Trigonal GeWS2Te2 from first principles

This crystal was derived from SnMoS2Te2 (P3m1; itself made from SnS2 by substitution) by replacing Mo by W, then replacing Sn by Ge.

rev-vdW-DF2: plane-wave DFT (VASP), gave the structure

Computing times, on virtual CPUs of a shared server
Method | k-points | One run
rev-vdW-DF2 (VASP) | 13×13×3 | 2.5 min on 4 CPUs
One run is the wall time to compute the 6-atom cell from scratch, at fixed geometry with those k-points, plus any analysis of its bands, orbitals and charges, which differs between methods.

The cell's proportions changed by 25% as it relaxed. A machine-learned potential finds that this structure, once disturbed, distorts and gains at least 74 meV per atom. The density of states is a broadened average over interpolated bands, and can be 20% or more from the value at the Fermi level itself. The formation energy's elemental references include the S8 molecule.

data_GeWS2Te2
_symmetry_space_group_name_H-M 'P3m1'
_symmetry_Int_Tables_number 156
_cell_length_a 3.447
_cell_length_b 3.447
_cell_length_c 13.169
_cell_angle_alpha 90
_cell_angle_beta 90
_cell_angle_gamma 120
loop_
_atom_site_label
_atom_site_fract_x
_atom_site_fract_y
_atom_site_fract_z
S1 0.3333 0.6667 0.2366
S2 0 0 0.0165
W1 0.6667 0.3333 0.1265
Ge1 0.3333 0.6667 0.6236
Te1 0.6667 0.3333 0.7792
Te2 0 0 0.4676

Formation energy (eV/atom): rev-vdW-DF2 gives −0.178
Volume per atom (Å³): rev-vdW-DF2 gives 22.58
Density of states at E_F (states/eV per atom): rev-vdW-DF2 gives 0.59

It has no band gap in rev-vdW-DF2, and the states at the Fermi level are mainly Te p and W d.